Relaxed structures: MgAg2Sn

In MgAg2Sn, every Ag atom was replaced by Cd or Au. Each began in the structure of MgAg2Sn, and the atoms and the lattice relaxed within its symmetry.

MgAg2Sn (P4/mmm), relaxed in BEEF-vdW (VASP):
{"group": "P4/mmm", "cell": {"a": 4.391, "c": 4.284}, "sites": [["Ag", "2e", 0, 0.5, 0.5], ["Mg", "1a", 0, 0, 0], ["Sn", "1c", 0.5, 0.5, 0]]}

MgAg2Sn (P4/mmm), relaxed in PBEsol+SOC (VASP):
{"group": "P4/mmm", "cell": {"a": 4.299, "c": 4.09}, "sites": [["Ag", "2e", 0, 0.5, 0.5], ["Mg", "1a", 0, 0, 0], ["Sn", "1c", 0.5, 0.5, 0]]}

MgAg2Sn (P4/mmm), relaxed in rSCAN (VASP):
{"group": "P4/mmm", "cell": {"a": 4.293, "c": 4.208}, "sites": [["Ag", "2e", 0, 0.5, 0.5], ["Mg", "1a", 0, 0, 0], ["Sn", "1c", 0.5, 0.5, 0]]}

MgCd2Sn (P4/mmm), relaxed in PBEsol (our DFT code):
{"group": "P4/mmm", "cell": {"a": 4.387, "c": 4.593}, "sites": [["Cd", "2e", 0, 0.5, 0.5], ["Mg", "1a", 0, 0, 0], ["Sn", "1c", 0.5, 0.5, 0]]}

MgCd2Sn (P4/mmm), relaxed in BEEF-vdW (VASP):
{"group": "P4/mmm", "cell": {"a": 4.506, "c": 4.761}, "sites": [["Cd", "2e", 0, 0.5, 0.5], ["Mg", "1a", 0, 0, 0], ["Sn", "1c", 0.5, 0.5, 0]]}

MgCd2Sn (P4/mmm), relaxed in rSCAN (VASP):
{"group": "P4/mmm", "cell": {"a": 4.413, "c": 4.644}, "sites": [["Cd", "2e", 0, 0.5, 0.5], ["Mg", "1a", 0, 0, 0], ["Sn", "1c", 0.5, 0.5, 0]]}

MgCd2Sn (P4/mmm), relaxed in HSE06 (our DFT code):
{"group": "P4/mmm", "cell": {"a": 4.441, "c": 4.649}, "sites": [["Cd", "2e", 0, 0.5, 0.5], ["Mg", "1a", 0, 0, 0], ["Sn", "1c", 0.5, 0.5, 0]]}

MgAu2Sn (P4/mmm), relaxed in PBEsol (our DFT code):
{"group": "P4/mmm", "cell": {"a": 4.469, "c": 3.801}, "sites": [["Au", "2e", 0, 0.5, 0.5], ["Mg", "1a", 0, 0, 0], ["Sn", "1c", 0.5, 0.5, 0]]}

MgAu2Sn (P4/mmm), relaxed in BEEF-vdW (VASP):
{"group": "P4/mmm", "cell": {"a": 4.638, "c": 3.85}, "sites": [["Au", "2e", 0, 0.5, 0.5], ["Mg", "1a", 0, 0, 0], ["Sn", "1c", 0.5, 0.5, 0]]}

MgAu2Sn (P4/mmm), relaxed in PBEsol+SOC (VASP):
{"group": "P4/mmm", "cell": {"a": 4.457, "c": 3.79}, "sites": [["Au", "2e", 0, 0.5, 0.5], ["Mg", "1a", 0, 0, 0], ["Sn", "1c", 0.5, 0.5, 0]]}

MgAu2Sn (P4/mmm), relaxed in rSCAN (VASP):
{"group": "P4/mmm", "cell": {"a": 4.489, "c": 3.837}, "sites": [["Au", "2e", 0, 0.5, 0.5], ["Mg", "1a", 0, 0, 0], ["Sn", "1c", 0.5, 0.5, 0]]}

MgAu2Sn (P4/mmm), relaxed in HISS (our DFT code):
{"group": "P4/mmm", "cell": {"a": 4.401, "c": 3.956}, "sites": [["Au", "2e", 0, 0.5, 0.5], ["Mg", "1a", 0, 0, 0], ["Sn", "1c", 0.5, 0.5, 0]]}

MgAu2Sn (P4/mmm), relaxed in HSE06 (our DFT code):
{"group": "P4/mmm", "cell": {"a": 4.423, "c": 3.944}, "sites": [["Au", "2e", 0, 0.5, 0.5], ["Mg", "1a", 0, 0, 0], ["Sn", "1c", 0.5, 0.5, 0]]}

MgCd2Sn (P4/mmm), held on the lattice of MgAg2Sn, relaxed in r2SCAN (our DFT code):
{"group": "P4/mmm", "cell": {"a": 4.298, "c": 4.206}, "sites": [["Cd", "2e", 0, 0.5, 0.5], ["Mg", "1a", 0, 0, 0], ["Sn", "1c", 0.5, 0.5, 0]]}

MgCd2Sn (P4/mmm), held on the lattice of MgAg2Sn, relaxed in BEEF-vdW (VASP):
{"group": "P4/mmm", "cell": {"a": 4.391, "c": 4.284}, "sites": [["Cd", "2e", 0, 0.5, 0.5], ["Mg", "1a", 0, 0, 0], ["Sn", "1c", 0.5, 0.5, 0]]}

MgCd2Sn (P4/mmm), held on the lattice of MgAg2Sn, relaxed in rSCAN (VASP):
{"group": "P4/mmm", "cell": {"a": 4.293, "c": 4.208}, "sites": [["Cd", "2e", 0, 0.5, 0.5], ["Mg", "1a", 0, 0, 0], ["Sn", "1c", 0.5, 0.5, 0]]}

MgCd2Sn (P4/mmm), held on the lattice of MgAg2Sn, relaxed in HSE06 (our DFT code):
{"group": "P4/mmm", "cell": {"a": 4.319, "c": 4.214}, "sites": [["Cd", "2e", 0, 0.5, 0.5], ["Mg", "1a", 0, 0, 0], ["Sn", "1c", 0.5, 0.5, 0]]}
